Relaxed structures: Pb7F12Br2

In Pb7F12Br2, one Pb atom in 14 (4-fold site) was replaced by Sn or Bi. All runs used one cell of 42 atoms, in which the atoms and the lattice relaxed.

Pb7F12Br2 (P-6), relaxed in r2SCAN (our DFT code):
{"group": "P-6", "cell": {"a": 10.348, "c": 4.01}, "sites": [["Br", "1d", "1/3", "2/3", 0.5], ["Br", "1e", "2/3", "1/3", 0], ["F", "3j", 0.0487, 0.4336, 0], ["F", "3j", 0.276, 0.1596, 0], ["F", "3k", 0.0784, 0.2051, 0.5], ["F", "3k", 0.4248, 0.3847, 0.5], ["Pb", "1a", 0, 0, 0], ["Pb", "3j", 0.0993, 0.6894, 0], ["Pb", "3k", 0.3929, 0.1061, 0.5]]}

Pb7F12Br2 (P-6), relaxed in PBEsol (our DFT code):
{"group": "P-6", "cell": {"a": 10.289, "c": 3.972}, "sites": [["Br", "1a", 0, 0, 0], ["Br", "1f", "2/3", "1/3", 0.5], ["F", "3j", 0.1732, 0.7826, 0], ["F", "3j", 0.3849, 0.0997, 0], ["F", "3k", 0.1265, 0.5398, 0.5], ["F", "3k", 0.2928, 0.2399, 0.5], ["Pb", "1c", "1/3", "2/3", 0], ["Pb", "3j", 0.4359, 0.3588, 0], ["Pb", "3k", 0.0459, 0.2716, 0.5]]}

Pb7F12Br2 (P-6), relaxed in r2SCAN+rVV10 (our DFT code):
{"group": "P-6", "cell": {"a": 10.261, "c": 3.98}, "sites": [["Br", "1d", "1/3", "2/3", 0.5], ["Br", "1e", "2/3", "1/3", 0], ["F", "3j", 0.0508, 0.4349, 0], ["F", "3j", 0.2761, 0.1574, 0], ["F", "3k", 0.0832, 0.2076, 0.5], ["F", "3k", 0.4253, 0.3837, 0.5], ["Pb", "1a", 0, 0, 0], ["Pb", "3j", 0.1015, 0.6939, 0], ["Pb", "3k", 0.3951, 0.106, 0.5]]}

Pb7F12Br2 (P-6), relaxed in HSE06 (our DFT code):
{"group": "P-6", "cell": {"a": 10.485, "c": 4.048}, "sites": [["Br", "1a", 0, 0, 0], ["Br", "1f", "2/3", "1/3", 0.5], ["F", "3j", 0.1675, 0.7775, 0], ["F", "3j", 0.3767, 0.0969, 0], ["F", "3k", 0.1357, 0.5348, 0.5], ["F", "3k", 0.2961, 0.2427, 0.5], ["Pb", "1c", "1/3", "2/3", 0], ["Pb", "3j", 0.429, 0.3452, 0], ["Pb", "3k", 0.0537, 0.2777, 0.5]]}

Pb7F12Br2 (P-6), relaxed in LDA (CP2K):
{"group": "P-6", "cell": {"a": 10.106, "c": 3.896}, "sites": [["Br", "1d", "1/3", "2/3", 0.5], ["Br", "1e", "2/3", "1/3", 0], ["F", "3j", 0.0513, 0.4351, 0], ["F", "3j", 0.2762, 0.1577, 0], ["F", "3k", 0.0839, 0.2084, 0.5], ["F", "3k", 0.4259, 0.3838, 0.5], ["Pb", "1a", 0, 0, 0], ["Pb", "3j", 0.1025, 0.6952, 0], ["Pb", "3k", 0.396, 0.1066, 0.5]]}

Sn substituting for Pb (4-fold site) in Pb7F12Br2 (P-6), 1 in 14, relaxed in r2SCAN (our DFT code):
42
Lattice="0 0 8.0364 10.3808 0.0149 0 5.2034 8.9848 0" pbc="T T T"
Pb 10.412 0.112 0
F 4.268 0.414 0
Pb 6.686 0.892 0
F 10.628 2.507 0
Pb 2.682 2.805 0
F 7.859 3.626 0
F 3.284 5.087 0
Sn 6.488 5.33 0
Br 10.394 6.012 0
F 7.295 7.437 0
F 13.355 7.932 0
F 8.916 1.175 1.83
F 1.742 0.688 1.877
F 7.587 5.537 1.926
Br 5.178 2.983 2.027
Pb 9.487 3.54 2.041
F 12.151 3.818 2.03
Pb 12.978 6.411 2.008
Pb 8.753 8.051 1.993
F 11.384 8.64 2.001
F 4.935 7.131 2.315
F 4.252 0.424 4.018
Pb 6.59 0.926 4.018
F 10.586 2.519 4.018
Pb 2.633 2.784 4.018
F 7.91 3.474 4.018
F 3.43 5.054 4.018
Pb 6.241 5.31 4.018
Br 10.382 6 4.018
F 7.238 7.555 4.018
F 13.267 7.994 4.018
Pb 5.168 8.855 4.018
F 4.935 7.131 5.721
Br 5.178 2.983 6.01
Pb 9.487 3.54 5.996
F 12.151 3.818 6.006
Pb 12.978 6.411 6.028
Pb 8.753 8.051 6.044
F 11.384 8.64 6.035
F 7.587 5.537 6.11
F 1.742 0.688 6.16
F 8.916 1.175 6.206

Sn substituting for Pb (4-fold site) in Pb7F12Br2 (P-6), 1 in 14, relaxed in PBEsol (our DFT code):
42
Lattice="0 0 7.9602 10.2994 0.0116 0 5.1598 8.9412 0" pbc="T T T"
Pb 10.335 0.123 0
F 4.19 0.447 0
Pb 6.664 0.921 0
F 10.561 2.509 0
Pb 2.693 2.8 0
F 7.794 3.539 0
F 3.328 5.082 0
Sn 6.4 5.276 0
Br 10.308 5.979 0
F 7.2 7.411 0
F 13.26 7.895 0
F 8.795 1.182 1.788
F 1.697 0.673 1.913
F 7.547 5.486 1.917
Br 5.143 2.976 2
Pb 9.403 3.541 2.021
F 12.073 3.823 2.01
Pb 12.859 6.384 1.994
Pb 8.696 7.995 1.969
F 11.273 8.593 1.982
F 4.911 7.052 2.287
F 4.186 0.45 3.98
Pb 6.548 0.947 3.98
F 10.511 2.479 3.98
Pb 2.634 2.754 3.98
F 7.835 3.406 3.98
F 3.437 5.041 3.98
Pb 6.143 5.289 3.98
Br 10.299 5.971 3.98
F 7.195 7.499 3.98
F 13.163 7.964 3.98
Pb 5.164 8.818 3.98
F 4.911 7.052 5.673
Pb 9.403 3.541 5.939
F 12.073 3.823 5.95
F 1.697 0.673 6.048
Br 5.143 2.976 5.96
F 7.547 5.486 6.043
Pb 12.859 6.384 5.966
Pb 8.696 7.995 5.991
F 11.273 8.593 5.978
F 8.795 1.182 6.172

Sn substituting for Pb (4-fold site) in Pb7F12Br2 (P-6), 1 in 14, relaxed in r2SCAN+rVV10 (our DFT code):
42
Lattice="0 0 7.9697 10.2821 0.0039 0 5.1445 8.8965 0" pbc="T T T"
Pb 0.031 0.04 0
F 4.229 0.433 0
Pb 6.643 0.903 0
F 10.483 2.457 0
Pb 2.639 2.73 0
F 7.751 3.558 0
F 3.269 5.017 0
Sn 6.381 5.281 0
Br 10.288 5.944 0
F 7.208 7.391 0
F 13.224 7.833 0
F 1.725 0.723 1.891
F 8.785 1.131 1.874
F 7.514 5.484 1.904
Br 5.126 2.951 2.006
Pb 9.38 3.506 2.017
F 12.018 3.771 2.016
Pb 12.848 6.322 1.988
Pb 8.687 7.968 1.987
F 11.271 8.536 1.986
F 4.912 7.083 2.229
F 4.221 0.435 3.985
Pb 6.591 0.929 3.985
F 10.466 2.478 3.985
Pb 2.612 2.712 3.985
F 7.806 3.43 3.985
F 3.429 5.001 3.985
Pb 6.149 5.27 3.985
Br 10.27 5.933 3.985
F 7.178 7.49 3.985
F 13.154 7.879 3.985
Pb 5.121 8.807 3.985
F 4.912 7.083 5.741
Br 5.126 2.951 5.964
Pb 9.38 3.506 5.953
F 12.018 3.771 5.954
Pb 12.848 6.322 5.982
Pb 8.687 7.968 5.983
F 11.271 8.536 5.984
F 1.725 0.723 6.078
F 8.785 1.131 6.096
F 7.514 5.484 6.065

Sn substituting for Pb (4-fold site) in Pb7F12Br2 (P-6), 1 in 14, relaxed in HSE06 (our DFT code):
42
Lattice="0 0 8.1164 10.5307 0.0276 0 5.2892 9.1234 0" pbc="T T T"
Pb 10.56 0.212 0
F 4.335 0.362 0
Pb 6.714 0.865 0
F 10.869 2.577 0
Pb 2.76 2.947 0
F 8.042 3.735 0
F 3.323 5.211 0
Sn 6.64 5.378 0
Br 10.564 6.115 0
F 7.436 7.473 0
F 13.517 8.098 0
F 1.775 0.604 1.842
F 9.127 1.27 1.78
F 12.362 3.889 2.039
F 7.686 5.605 1.967
Pb 13.158 6.565 2.031
Pb 8.837 8.157 1.996
F 11.55 8.8 2.019
Br 5.256 3.03 2.057
Pb 9.671 3.591 2.069
F 4.938 7.241 2.399
F 4.29 0.392 4.058
Pb 6.573 0.916 4.058
F 10.782 2.597 4.058
Pb 2.676 2.917 4.058
F 8.077 3.56 4.058
F 3.404 5.152 4.058
Pb 6.412 5.335 4.058
Br 10.551 6.103 4.058
F 7.311 7.631 4.058
F 13.426 8.178 4.058
Pb 5.233 8.912 4.058
F 4.938 7.241 5.718
Pb 9.671 3.591 6.047
Br 5.256 3.03 6.059
F 12.362 3.889 6.078
F 7.686 5.605 6.149
Pb 13.158 6.565 6.085
Pb 8.837 8.157 6.12
F 11.55 8.8 6.098
F 1.775 0.604 6.274
F 9.127 1.27 6.337

Sn substituting for Pb (4-fold site) in Pb7F12Br2 (P-6), 1 in 14, relaxed in LDA (CP2K):
42
Lattice="0 0 7.7992 10.1148 -0.0013 0 5.0563 8.756 0" pbc="T T T"
Pb 0.034 0.038 0
F 4.143 0.442 0
Pb 6.55 0.892 0
F 10.315 2.418 0
Pb 2.601 2.678 0
F 7.627 3.439 0
F 3.278 4.945 0
Sn 6.215 5.174 0
Br 10.115 5.843 0
F 7.069 7.299 0
F 13.006 7.707 0
F 1.691 0.727 1.863
F 8.625 1.104 1.854
F 7.407 5.39 1.89
Pb 12.63 6.215 1.948
Pb 8.539 7.836 1.942
F 11.073 8.392 1.945
Br 5.048 2.91 1.957
Pb 9.218 3.454 1.97
F 11.827 3.719 1.967
F 4.841 6.956 2.151
F 4.14 0.444 3.9
Pb 6.489 0.914 3.9
F 10.302 2.427 3.9
Pb 2.57 2.662 3.9
F 7.67 3.365 3.9
F 3.374 4.93 3.9
Pb 6.051 5.189 3.9
Br 10.102 5.839 3.9
F 7.06 7.376 3.9
F 12.94 7.744 3.9
Pb 5.034 8.677 3.9
F 4.841 6.956 5.648
Br 5.048 2.91 5.842
Pb 9.218 3.454 5.829
F 11.827 3.719 5.832
F 1.691 0.727 5.937
F 8.625 1.104 5.945
F 7.407 5.39 5.909
Pb 12.63 6.215 5.851
Pb 8.539 7.836 5.857
F 11.073 8.392 5.854

Bi substituting for Pb (4-fold site) in Pb7F12Br2 (P-6), 1 in 14, relaxed in r2SCAN (our DFT code):
42
Lattice="0 0 7.8448 10.4665 -0.0096 0 5.2242 9.1016 0" pbc="T T T"
F 4.238 0.443 0
Pb 6.768 0.96 0
F 10.648 2.422 0
Pb 2.641 2.732 0
F 7.903 3.562 0
F 3.463 5.114 0
Bi 6.247 5.438 0
Br 10.485 6.074 0
F 7.152 7.499 0
F 13.47 8.096 0
Pb 15.642 9.061 0
F 5.079 6.642 1.625
F 7.62 5.537 1.85
F 8.549 1.378 1.92
Pb 9.454 3.604 1.944
Pb 13.045 6.352 1.948
F 2.149 1.006 2.025
Br 5.238 3.073 1.95
F 12.263 3.944 1.966
Pb 8.903 8.224 1.983
F 11.386 8.723 1.974
Pb 0.058 0.038 3.922
F 4.305 0.446 3.922
Pb 6.819 0.918 3.922
F 10.665 2.424 3.922
Pb 2.678 2.753 3.922
F 7.936 3.583 3.922
F 3.522 5.227 3.922
Pb 6.283 5.362 3.922
Br 10.444 6.078 3.922
F 7.22 7.66 3.922
F 13.542 8.077 3.922
F 2.149 1.006 5.82
F 8.549 1.378 5.925
Br 5.238 3.073 5.895
Pb 9.454 3.604 5.901
F 12.263 3.944 5.879
Pb 13.045 6.352 5.897
Pb 8.903 8.224 5.862
F 11.386 8.723 5.871
F 7.62 5.537 5.995
F 5.079 6.642 6.22

Bi substituting for Pb (4-fold site) in Pb7F12Br2 (P-6), 1 in 14, relaxed in PBEsol (our DFT code):
42
Lattice="0 0 7.7688 10.3921 -0.0085 0 5.1879 9.0491 0" pbc="T T T"
F 4.217 0.458 0
Pb 6.728 0.965 0
F 10.57 2.415 0
Pb 2.642 2.693 0
F 7.814 3.532 0
F 3.501 5.089 0
Bi 6.168 5.391 0
Br 10.408 6.039 0
F 7.107 7.477 0
F 13.374 8.029 0
Pb 15.546 9.019 0
F 5.05 6.615 1.656
F 7.58 5.511 1.832
F 8.495 1.355 1.925
Br 5.208 3.054 1.925
Pb 9.395 3.605 1.928
F 12.168 3.93 1.947
Pb 12.938 6.331 1.931
F 2.112 0.998 1.979
Pb 8.836 8.15 1.96
F 11.31 8.649 1.952
Pb 0.051 0.051 3.884
F 4.26 0.466 3.884
Pb 6.777 0.941 3.884
F 10.593 2.435 3.884
Pb 2.676 2.729 3.884
F 7.869 3.542 3.884
F 3.512 5.178 3.884
Pb 6.203 5.334 3.884
Br 10.365 6.041 3.884
F 7.163 7.62 3.884
F 13.448 8.013 3.884
F 2.112 0.998 5.79
F 8.495 1.355 5.843
Br 5.208 3.054 5.843
Pb 9.395 3.605 5.841
F 12.168 3.93 5.822
Pb 12.938 6.331 5.838
Pb 8.836 8.15 5.809
F 11.31 8.649 5.817
F 7.58 5.511 5.937
F 5.05 6.615 6.113

Bi substituting for Pb (4-fold site) in Pb7F12Br2 (P-6), 1 in 14, relaxed in r2SCAN+rVV10 (our DFT code):
42
Lattice="0 0 7.7897 10.3755 -0.0109 0 5.1776 9.0305 0" pbc="T T T"
F 4.198 0.457 0
Pb 6.719 0.953 0
F 10.547 2.414 0
Pb 2.627 2.701 0
F 7.808 3.528 0
F 3.485 5.082 0
Bi 6.177 5.385 0
Br 10.386 6.026 0
F 7.1 7.455 0
F 13.354 8.008 0
Pb 15.518 9.002 0
F 5.05 6.606 1.656
F 7.569 5.507 1.835
F 8.489 1.336 1.914
Br 5.198 3.045 1.936
Pb 9.381 3.586 1.936
F 12.141 3.915 1.949
Pb 12.926 6.322 1.937
F 2.097 1 2
Pb 8.815 8.138 1.964
F 11.292 8.63 1.959
Pb 0.052 0.037 3.895
F 4.255 0.462 3.895
Pb 6.762 0.928 3.895
F 10.564 2.415 3.895
Pb 2.659 2.72 3.895
F 7.854 3.532 3.895
F 3.506 5.177 3.895
Pb 6.202 5.334 3.895
Br 10.345 6.025 3.895
F 7.168 7.61 3.895
F 13.411 7.989 3.895
F 2.097 1 5.79
F 12.141 3.915 5.841
Pb 8.815 8.138 5.826
F 11.292 8.63 5.831
F 8.489 1.336 5.875
Br 5.198 3.045 5.854
Pb 9.381 3.586 5.854
Pb 12.926 6.322 5.853
F 7.569 5.507 5.955
F 5.05 6.606 6.133

Bi substituting for Pb (4-fold site) in Pb7F12Br2 (P-6), 1 in 14, relaxed in HSE06 (our DFT code):
42
Lattice="0 0 7.8964 10.6023 -0.0084 0 5.2931 9.1966 0" pbc="T T T"
F 4.29 0.418 0
Pb 6.835 0.977 0
F 10.807 2.426 0
Pb 2.668 2.778 0
F 8.065 3.628 0
F 3.4 5.15 0
Bi 6.354 5.523 0
Br 10.64 6.137 0
F 7.231 7.55 0
F 13.635 8.238 0
Pb 15.807 9.126 0
F 5.118 6.689 1.545
F 8.633 1.451 1.908
Pb 9.565 3.623 1.944
F 7.695 5.581 1.869
Br 5.297 3.119 1.959
F 12.457 3.979 1.989
Pb 13.205 6.369 1.96
Pb 9.04 8.336 2.003
F 11.511 8.86 1.987
F 2.243 1.011 2.079
Pb 0.077 0.024 3.948
F 4.384 0.421 3.948
Pb 6.898 0.897 3.948
F 10.83 2.409 3.948
Pb 2.715 2.773 3.948
F 8.07 3.66 3.948
F 3.541 5.307 3.948
Pb 6.412 5.379 3.948
Br 10.61 6.153 3.948
F 7.281 7.719 3.948
F 13.729 8.219 3.948
F 2.243 1.011 5.818
Br 5.297 3.119 5.937
F 12.457 3.979 5.908
Pb 13.205 6.369 5.936
Pb 9.04 8.336 5.894
F 11.511 8.86 5.909
F 8.633 1.451 5.988
Pb 9.565 3.623 5.952
F 7.695 5.581 6.027
F 5.118 6.689 6.352

Bi substituting for Pb (4-fold site) in Pb7F12Br2 (P-6), 1 in 14, relaxed in LDA (CP2K):
42
Lattice="0 0 7.6424 10.2122 -0.0164 0 5.0912 8.8774 0" pbc="T T T"
F 4.138 0.449 0
Pb 6.617 0.92 0
F 10.387 2.372 0
Pb 2.581 2.64 0
F 7.687 3.444 0
F 3.464 5.004 0
Bi 6.04 5.265 0
Br 10.212 5.919 0
F 7.006 7.38 0
F 13.132 7.855 0
Pb 15.274 8.847 0
F 4.965 6.531 1.671
F 7.472 5.417 1.827
F 8.368 1.29 1.899
Br 5.118 2.989 1.892
Pb 9.237 3.522 1.904
F 11.952 3.845 1.909
Pb 12.707 6.225 1.907
Pb 8.654 7.984 1.923
F 11.115 8.468 1.92
F 2.036 0.979 1.952
Pb 0.043 0.041 3.821
F 4.182 0.462 3.821
Pb 6.657 0.912 3.821
F 10.406 2.381 3.821
Pb 2.616 2.674 3.821
F 7.727 3.45 3.821
F 3.445 5.083 3.821
Pb 6.096 5.252 3.821
Br 10.183 5.916 3.821
F 7.047 7.48 3.821
F 13.184 7.84 3.821
F 2.036 0.979 5.691
F 8.368 1.29 5.744
Pb 9.237 3.522 5.738
F 11.952 3.845 5.733
Pb 12.707 6.225 5.736
Pb 8.654 7.984 5.72
F 11.115 8.468 5.723
Br 5.118 2.989 5.75
F 7.472 5.417 5.815
F 4.965 6.531 5.971
